Relaxed structures: Mg3La

In Mg3La, every Mg atom was replaced by Li, Sc or Au. Each began in the structure of Mg3La, and the atoms and the lattice relaxed within its symmetry.

Mg3La (Fm-3m), relaxed in PBE (VASP):
{"group": "Fm-3m", "cell": {"a": 7.502}, "sites": [["La", "4a", 0, 0, 0], ["Mg", "4b", 0, 0, 0.5], ["Mg", "8c", 0.25, 0.25, 0.25]]}

Mg3La (Fm-3m), relaxed in WC (GPAW):
{"group": "Fm-3m", "cell": {"a": 7.435}, "sites": [["La", "4a", 0, 0, 0], ["Mg", "4b", 0, 0, 0.5], ["Mg", "8c", 0.25, 0.25, 0.25]]}

Li3La (Fm-3m), unstable to distortion according to a learned potential, relaxed in PBE (VASP):
{"group": "Fm-3m", "cell": {"a": 7.469}, "sites": [["La", "4a", 0, 0, 0], ["Li", "4b", 0, 0, 0.5], ["Li", "8c", 0.25, 0.25, 0.25]]}

Li3La (Fm-3m), unstable to distortion according to a learned potential, relaxed in WC (GPAW):
{"group": "Fm-3m", "cell": {"a": 7.435}, "sites": [["La", "4a", 0, 0, 0], ["Li", "4b", 0, 0, 0.5], ["Li", "8c", 0.25, 0.25, 0.25]]}

Li3La (Fm-3m), unstable to distortion according to a learned potential, relaxed in vdW-DF-cx (SIESTA):
{"group": "Fm-3m", "cell": {"a": 7.47}, "sites": [["La", "4a", 0, 0, 0], ["Li", "4b", 0, 0, 0.5], ["Li", "8c", 0.25, 0.25, 0.25]]}

Sc3La (Fm-3m), unstable to distortion according to a learned potential, relaxed in r2SCAN (VASP):
{"group": "Fm-3m", "cell": {"a": 7.629}, "sites": [["La", "4a", 0, 0, 0], ["Sc", "4b", 0, 0, 0.5], ["Sc", "8c", 0.25, 0.25, 0.25]]}

Sc3La (Fm-3m), unstable to distortion according to a learned potential, relaxed in vdW-DF-cx (SIESTA):
{"group": "Fm-3m", "cell": {"a": 7.496}, "sites": [["La", "4a", 0, 0, 0], ["Sc", "4b", 0, 0, 0.5], ["Sc", "8c", 0.25, 0.25, 0.25]]}

Au3La (Fm-3m), unstable to distortion according to a learned potential, relaxed in PBE (VASP):
{"group": "Fm-3m", "cell": {"a": 7.136}, "sites": [["Au", "4b", 0, 0, 0.5], ["Au", "8c", 0.25, 0.25, 0.25], ["La", "4a", 0, 0, 0]]}

Au3La (Fm-3m), unstable to distortion according to a learned potential, relaxed in WC (GPAW):
{"group": "Fm-3m", "cell": {"a": 7.03}, "sites": [["Au", "4b", 0, 0, 0.5], ["Au", "8c", 0.25, 0.25, 0.25], ["La", "4a", 0, 0, 0]]}

Au3La (Fm-3m), unstable to distortion according to a learned potential, relaxed in vdW-DF-cx (SIESTA):
{"group": "Fm-3m", "cell": {"a": 7.027}, "sites": [["Au", "4b", 0, 0, 0.5], ["Au", "8c", 0.25, 0.25, 0.25], ["La", "4a", 0, 0, 0]]}

Au3La (Fm-3m), held on the lattice of Mg3La, relaxed in PBE (VASP):
{"group": "Fm-3m", "cell": {"a": 7.502}, "sites": [["Au", "4b", 0, 0, 0.5], ["Au", "8c", 0.25, 0.25, 0.25], ["La", "4a", 0, 0, 0]]}

Au3La (Fm-3m), held on the lattice of Mg3La, relaxed in WC (GPAW):
{"group": "Fm-3m", "cell": {"a": 7.435}, "sites": [["Au", "4b", 0, 0, 0.5], ["Au", "8c", 0.25, 0.25, 0.25], ["La", "4a", 0, 0, 0]]}

Au3La (Fm-3m), held on the lattice of Mg3La, relaxed in vdW-DF-cx (SIESTA):
{"group": "Fm-3m", "cell": {"a": 7.471}, "sites": [["Au", "4b", 0, 0, 0.5], ["Au", "8c", 0.25, 0.25, 0.25], ["La", "4a", 0, 0, 0]]}
